Computed properties of NiInSn2 (P-6m2)

This crystal was modelled from AuInSn2 (P-6m2; itself made from AuSn by substitution) by replacing Au by Ni.

Method
We optimised the atoms and lattice with plane-wave r2SCAN in VASP, keeping the symmetry. For comparison we relaxed it with PBEsol (VASP) and the machine-learned potential MACE-MPA-0.

Computing times, on virtual CPUs of a shared Intel Xeon server
Method | k-points | One run
r2SCAN (VASP) | 10×10×3 | 4.2 min on 4 CPUs
PBEsol (VASP) | 10×10×3 | 2.8 min on 1 CPU
r2SCAN+rVV10 (VASP) | 10×10×3 | 13 min on 1 CPU
MACE-MPA-0 | n/a | under 1 s on 1 CPU
One run is the wall time to compute the 8-atom cell from scratch, at fixed geometry with those k-points, plus any analysis of its bands, orbitals and charges, which differs between methods.

In a related crystal, the density of states at E_F still moved on a denser k-mesh. The properties listed below are for a state with no moment on Ni. The density of states is a broadened average over interpolated bands, and can be 20% or more from the value at the Fermi level itself.

Structure
The crystal is hexagonal (P-6m2). Its primitive cell in extended XYZ format, in Å:
8
Lattice="4.2369 0 0 -2.1184 3.6693 0 0 0 11.534" pbc="T T T"
In 0 0 9.746
In 0 0 1.788
Sn 2.118 1.223 0
Sn 0 2.446 7.88
Sn 2.118 1.223 5.767
Sn 0 2.446 3.654
Ni 0 0 7.01
Ni 0 0 4.524

Properties
Formation energy (eV/atom): r2SCAN gives −0.026, PBEsol gives −0.092, MACE-MPA-0 gives −0.060
Volume per atom (Å³): r2SCAN gives 22.41, PBEsol gives 21.99, MACE-MPA-0 gives 23.00
Bulk modulus (GPa): MACE-MPA-0 gives 56
Density of states at E_F (states/eV per atom): r2SCAN gives 0.58, PBEsol gives 0.61

It has no band gap in r2SCAN, and the states at the Fermi level are mainly Ni d and Sn p.

Stability
At 0 K, MACE-MPA-0 finds no imaginary vibration in a supercell of 32 atoms.